Relaxed structures: WMoSe2Te2

One point defect at a time was put into WMoSe2Te2: Te-on-Se antisite (next to 3 Mo); Mo vacancy; Li interstitial. The perfect cell has 24 atoms. Its lattice was held, and the atoms relaxed.

A neutral Mo vacancy in WMoSe2Te2 (P3m1), 24-atom cell, spin-polarized, relaxed in PBE+D3(BJ) (VASP):
{"group": "P3m1", "cell": {"a": 6.774, "c": 13.207}, "sites": [["Mo", "3d", 0.0004, 0.5002, 0.7352], ["Se", "1a", 0, 0, 0.1225], ["Se", "1b", "1/3", "2/3", 0.6141], ["Se", "3d", 0.0013, 0.5006, 0.1225], ["Se", "3d", 0.3157, 0.1579, 0.6255], ["Te", "1a", 0, 0, 0.3885], ["Te", "1b", "1/3", "2/3", 0.8784], ["Te", "3d", 0.3319, 0.166, 0.8832], ["Te", "3d", 0.5007, 0.0014, 0.3896], ["W", "1b", "1/3", "2/3", 0.2472], ["W", "3d", 0.3337, 0.1668, 0.246]]}

A neutral Li interstitial in WMoSe2Te2 (P3m1), 24-atom cell, relaxed in PBE+D3(BJ) (VASP):
{"group": "P3m1", "cell": {"a": 6.774, "c": 13.207}, "sites": [["Li", "1a", 0, 0, 0.0224], ["Mo", "1b", "1/3", "2/3", 0.7366], ["Mo", "3d", 0.3376, 0.1688, 0.7371], ["Se", "1b", "1/3", "2/3", 0.1214], ["Se", "1c", "2/3", "1/3", 0.6132], ["Se", "3d", 0.1664, 0.3329, 0.6149], ["Se", "3d", 0.3403, 0.1702, 0.1258], ["Te", "1b", "1/3", "2/3", 0.3923], ["Te", "1c", "2/3", "1/3", 0.882], ["Te", "3d", 0.1673, 0.3347, 0.8783], ["Te", "3d", 0.3317, 0.1659, 0.3913], ["W", "1c", "2/3", "1/3", 0.2499], ["W", "3d", 0.169, 0.338, 0.2476]]}
